Relaxed structures: LiLa2AuO2Se2

In LiLa2AuO2Se2, every Se atom was replaced by S or Te. Each began in the structure of LiLa2AuO2Se2, and the atoms and the lattice relaxed within its symmetry.

LiLa2AuO2Se2 (P-4m2), relaxed in r2SCAN+D4:
{"group": "P-4m2", "cell": {"a": 4.112, "c": 9.053}, "sites": [["Au", "1b", 0.5, 0.5, 0], ["La", "2g", 0, 0.5, 0.3666], ["Li", "1a", 0, 0, 0], ["O", "1c", 0.5, 0.5, 0.5], ["O", "1d", 0, 0, 0.5], ["Se", "2g", 0, 0.5, 0.815]]}

LiLa2AuO2S2 (P-4m2), unstable to distortion according to a learned potential, relaxed in r2SCAN:
{"group": "P-4m2", "cell": {"a": 4.055, "c": 8.793}, "sites": [["Au", "1b", 0.5, 0.5, 0], ["La", "2g", 0, 0.5, 0.3594], ["Li", "1a", 0, 0, 0], ["O", "1c", 0.5, 0.5, 0.5], ["O", "1d", 0, 0, 0.5], ["S", "2g", 0, 0.5, 0.8224]]}

LiLa2AuO2Te2 (P-4m2), relaxed in r2SCAN+D4:
{"group": "P-4m2", "cell": {"a": 4.227, "c": 9.626}, "sites": [["Au", "1b", 0.5, 0.5, 0], ["La", "2g", 0, 0.5, 0.3799], ["Li", "1a", 0, 0, 0], ["O", "1c", 0.5, 0.5, 0.5], ["O", "1d", 0, 0, 0.5], ["Te", "2g", 0, 0.5, 0.8106]]}

LiLa2AuO2Te2 (P-4m2), held on the lattice of LiLa2AuO2Se2, relaxed in r2SCAN:
{"group": "P-4m2", "cell": {"a": 4.124, "c": 9.111}, "sites": [["Au", "1b", 0.5, 0.5, 0], ["La", "2g", 0, 0.5, 0.3721], ["Li", "1a", 0, 0, 0], ["O", "1c", 0.5, 0.5, 0.5], ["O", "1d", 0, 0, 0.5], ["Te", "2g", 0, 0.5, 0.8074]]}
